Computed properties of La3Bi6SbAs2 (C2/m)

This crystal was derived from LaBi2Sb (P4/mmm) by replacing 66.7% of the Sb by As in an ordered pattern.

How was it computed?
PBEsol: plane-wave DFT, gave the structure
r2SCAN: meta-GGA DFT, relaxed for itself

Computing times, on virtual CPUs of a shared AMD EPYC server
Method | k-points | One run
PBEsol | 6×6×4 | 97 s on 1 CPU
r2SCAN | 6×6×4 | 69 s on 2 CPUs
One run is the wall time to compute the 12-atom cell from scratch, at fixed geometry with those k-points, plus any analysis of its bands, orbitals and charges, which differs between methods.

PBEsol: This metal's shear constants change too much with the k-mesh or smearing to give. The density of states is a broadened average over interpolated bands, and can be 20% or more from the value at the Fermi level itself.

Where are the atoms?
data_La3Bi6SbAs2
_symmetry_space_group_name_H-M 'C2/m'
_symmetry_Int_Tables_number 12
_cell_length_a 12.255
_cell_length_b 6.575
_cell_length_c 8.349
_cell_angle_alpha 90
_cell_angle_beta 96.17
_cell_angle_gamma 90
loop_
_atom_site_label
_atom_site_fract_x
_atom_site_fract_y
_atom_site_fract_z
Sb1 0 0.5 0.5
As1 0.1676 0 0.8278
La1 0.3266 0 0.1519
La2 0 0 0.5
Bi1 0.25 0.25 0.5
Bi2 0.0808 0.2489 0.1666

What does the calculation predict?
Method | Formation energy (eV/atom) | Volume per atom (Å³) | Bulk modulus (GPa) | Density of states within 0.4 eV of E_F (states/eV per atom)
PBEsol | −0.610 | 27.87 | 63 | 0.55
r2SCAN | −0.614 | 29.21 | 58 | 0.55

It has no band gap in PBEsol. The machine-learned potential SevenNet-l3i5 has no result, as it relaxes the crystal to another structure.

What is known of its stability?
At 0 K, PBEsol finds no imaginary vibration at the zone centre.